Monoclinic Mg5Cu2O7 from first principles

Mg5Cu2O7 was derived from Mg5Zn2O7 (C2/m; itself made from MgO by substitution) by replacing Zn by Cu.

How was it computed?
The DFT code relaxed the cell in PBEsol, with the DFT code's soft PAW datasets, plane waves to 420 eV, Gaussian smearing of 0.1 eV. A copy was also relaxed with the machine-learned potential SevenNet-0 and r2SCAN.

Computing times, on virtual CPUs of a shared Intel Xeon (Granite Rapids) server
Method | k-points | One run
PBEsol | 8×8×5 | 2.9 min on 4 CPUs
r2SCAN | 8×8×5 | 2.1 min on 6 CPUs
HSE03 | 5×5×3 | 7.2 min on 8 CPUs
SevenNet-0 | n/a | under 1 s on 1 CPU
One run is the wall time to compute the 14-atom cell from scratch, at fixed geometry with those k-points, plus any analysis of its bands, orbitals and charges, which differs between methods.

PBEsol often misses the gap of magnetic compounds like this one. Bulk Mg5Cu2O7 was computed with parallel spins. At its relaxed geometry under PBEsol, the lower of two antiparallel starts ends within 15 meV per magnetic atom, so the true order is left open.

Where are the atoms?
The crystal is monoclinic (C2/m). Its primitive cell in fractional coordinates:
a, b, c = 5.167, 5.167, 6.634 Å; α, β, γ = 96.89°, 96.89°, 47.84°
O 0.146 0.146 0.4279
O 0.4287 0.4287 0.2854
O 0.7104 0.7104 0.1399
O 0 0 0
O 0.2896 0.2896 0.8601
O 0.5713 0.5713 0.7146
O 0.854 0.854 0.5721
Mg 0.785 0.785 0.8581
Mg 0.3588 0.3588 0.5723
Mg 0.6412 0.6412 0.4277
Mg 0.215 0.215 0.1419
Mg 0.5 0.5 0
Cu 0.0715 0.0715 0.7134
Cu 0.9285 0.9285 0.2866

What is known of its stability?
At 0 K, SevenNet-0 finds it unstable, with imaginary vibration in a supercell of 56 atoms (down to 152i cm⁻¹).

What does the calculation predict?
Formation energy (eV/atom): PBEsol gives −2.096, SevenNet-0 gives −2.068
Spin moment per atom (μB): PBEsol gives 0.09, r2SCAN gives 0.14
Volume per atom (Å³): PBEsol gives 9.29, SevenNet-0 gives 9.59
Bulk modulus (GPa): SevenNet-0 gives 164

It has no band gap in PBEsol, and the states at the Fermi level are mainly Cu d and O p.